Relaxed structures: Ti7Fe4Co2

Hydrostatic pressure was applied to Ti7Fe4Co2. The atoms and the lattice relaxed at each pressure.

Ti7Fe4Co2 (C2/m), at 3 GPa, spin-polarized, relaxed in PBEsol:
{"group": "C2/m", "cell": {"a": 8.438, "b": 4.778, "c": 8.771, "beta": 108.94}, "sites": [["Co", "4i", 0.0914, 0, 0.7685], ["Fe", "8j", 0.1635, 0.2555, 0.232], ["Ti", "2a", 0, 0, 0], ["Ti", "4i", 0.0492, 0.5, 0.6519], ["Ti", "4i", 0.1533, 0.5, 0.9591], ["Ti", "4i", 0.1661, 0, 0.5011]]}

Ti7Fe4Co2 (C2/m), at 3 GPa, spin-polarized, relaxed in r2SCAN (doubtful):
{"group": "C2/m", "cell": {"a": 8.324, "b": 4.829, "c": 9.271, "beta": 106.95}, "sites": [["Co", "4i", 0.0901, 0, 0.7699], ["Fe", "8j", 0.1643, 0.2539, 0.23], ["Ti", "2a", 0, 0, 0], ["Ti", "4i", 0.0456, 0.5, 0.6431], ["Ti", "4i", 0.1501, 0.5, 0.9508], ["Ti", "4i", 0.1673, 0, 0.5005]]}

Ti7Fe4Co2 (C2/m), at 6 GPa, spin-polarized, relaxed in PBEsol:
{"group": "C2/m", "cell": {"a": 8.418, "b": 4.763, "c": 8.681, "beta": 109.12}, "sites": [["Co", "4i", 0.0914, 0, 0.7684], ["Fe", "8j", 0.1635, 0.2557, 0.2327], ["Ti", "2a", 0, 0, 0], ["Ti", "4i", 0.0499, 0.5, 0.6525], ["Ti", "4i", 0.1535, 0.5, 0.9597], ["Ti", "4i", 0.1659, 0, 0.5008]]}

Ti7Fe4Co2 (C2/m), at 6 GPa, spin-polarized, relaxed in r2SCAN (doubtful):
{"group": "C2/m", "cell": {"a": 8.286, "b": 4.8, "c": 9.198, "beta": 107.1}, "sites": [["Co", "4i", 0.0903, 0, 0.7697], ["Fe", "8j", 0.164, 0.254, 0.2301], ["Ti", "2a", 0, 0, 0], ["Ti", "4i", 0.0458, 0.5, 0.6433], ["Ti", "4i", 0.1502, 0.5, 0.951], ["Ti", "4i", 0.1672, 0, 0.5007]]}

Ti7Fe4Co2 (C2/m), at 12 GPa, spin-polarized, relaxed in PBEsol:
{"group": "C2/m", "cell": {"a": 8.369, "b": 4.743, "c": 8.529, "beta": 109.44}, "sites": [["Co", "4i", 0.0915, 0, 0.7681], ["Fe", "8j", 0.1634, 0.2558, 0.234], ["Ti", "2a", 0, 0, 0], ["Ti", "4i", 0.0513, 0.5, 0.6539], ["Ti", "4i", 0.1536, 0.5, 0.9606], ["Ti", "4i", 0.166, 0, 0.5007]]}

Ti7Fe4Co2 (C2/m), at 12 GPa, spin-polarized, relaxed in r2SCAN (doubtful):
{"group": "C2/m", "cell": {"a": 8.222, "b": 4.747, "c": 9.062, "beta": 107.38}, "sites": [["Co", "4i", 0.0905, 0, 0.7693], ["Fe", "8j", 0.1637, 0.254, 0.2303], ["Ti", "2a", 0, 0, 0], ["Ti", "4i", 0.046, 0.5, 0.6437], ["Ti", "4i", 0.1504, 0.5, 0.9513], ["Ti", "4i", 0.167, 0, 0.501]]}
